Relaxed structures: BaTe

In BaTe, a fraction x of the Te atoms was replaced by Se. Every composition used one cell of 8 atoms with 4 of these sites, and the atoms and the lattice relaxed.

BaTe (Pm-3m), relaxed in HSE06 (VASP):
{"group": "Pm-3m", "cell": {"a": 4.224}, "sites": [["Ba", "1a", 0, 0, 0], ["Te", "1b", 0.5, 0.5, 0.5]]}

BaTe (Pm-3m), relaxed in PBEsol (ABINIT):
{"group": "Pm-3m", "cell": {"a": 4.173}, "sites": [["Ba", "1a", 0, 0, 0], ["Te", "1b", 0.5, 0.5, 0.5]]}

BaTe (Pm-3m), relaxed in MS-PBEl (VASP):
{"group": "Pm-3m", "cell": {"a": 4.266}, "sites": [["Ba", "1a", 0, 0, 0], ["Te", "1b", 0.5, 0.5, 0.5]]}

Ba4Te3Se (Im-3m), unstable to distortion according to a learned potential, relaxed in PBEsol (ABINIT):
{"group": "Im-3m", "cell": {"a": 8.238}, "sites": [["Ba", "8c", 0.25, 0.25, 0.25], ["Se", "2a", 0, 0, 0], ["Te", "6b", 0, 0, 0.5]]}

Ba4Te3Se (Im-3m), unstable to distortion according to a learned potential, relaxed in r2SCAN (VASP):
{"group": "Im-3m", "cell": {"a": 8.366}, "sites": [["Ba", "8c", 0.25, 0.25, 0.25], ["Se", "2a", 0, 0, 0], ["Te", "6b", 0, 0, 0.5]]}

Ba4Te3Se (Im-3m), unstable to distortion according to a learned potential, relaxed in MS-PBEl (VASP):
{"group": "Im-3m", "cell": {"a": 8.416}, "sites": [["Ba", "8c", 0.25, 0.25, 0.25], ["Se", "2a", 0, 0, 0], ["Te", "6b", 0, 0, 0.5]]}

Ba2TeSe (P4/mmm), relaxed in HSE06 (VASP):
{"group": "P4/mmm", "cell": {"a": 5.804, "c": 4.11}, "sites": [["Ba", "2f", 0, 0.5, 0], ["Se", "1d", 0.5, 0.5, 0.5], ["Te", "1b", 0, 0, 0.5]]}

Ba2TeSe (P4/mmm), relaxed in PBEsol (ABINIT):
{"group": "P4/mmm", "cell": {"a": 5.739, "c": 4.065}, "sites": [["Ba", "2f", 0, 0.5, 0], ["Se", "1d", 0.5, 0.5, 0.5], ["Te", "1b", 0, 0, 0.5]]}

Ba2TeSe (P4/mmm), relaxed in MS-PBEl (VASP):
{"group": "P4/mmm", "cell": {"a": 5.861, "c": 4.149}, "sites": [["Ba", "2f", 0, 0.5, 0], ["Se", "1d", 0.5, 0.5, 0.5], ["Te", "1b", 0, 0, 0.5]]}

Ba4TeSe3 (Im-3m), unstable to distortion according to a learned potential, relaxed in PBEsol (ABINIT):
{"group": "Im-3m", "cell": {"a": 7.992}, "sites": [["Ba", "8c", 0.25, 0.25, 0.25], ["Se", "6b", 0, 0, 0.5], ["Te", "2a", 0, 0, 0]]}

Ba4TeSe3 (Im-3m), unstable to distortion according to a learned potential, relaxed in r2SCAN (VASP):
{"group": "Im-3m", "cell": {"a": 8.105}, "sites": [["Ba", "8c", 0.25, 0.25, 0.25], ["Se", "6b", 0, 0, 0.5], ["Te", "2a", 0, 0, 0]]}

Ba4TeSe3 (Im-3m), unstable to distortion according to a learned potential, relaxed in MS-PBEl (VASP):
{"group": "Im-3m", "cell": {"a": 8.158}, "sites": [["Ba", "8c", 0.25, 0.25, 0.25], ["Se", "6b", 0, 0, 0.5], ["Te", "2a", 0, 0, 0]]}

BaSe (Pm-3m), relaxed in MS-PBEl (VASP):
{"group": "Pm-3m", "cell": {"a": 4.006}, "sites": [["Ba", "1a", 0, 0, 0], ["Se", "1b", 0.5, 0.5, 0.5]]}
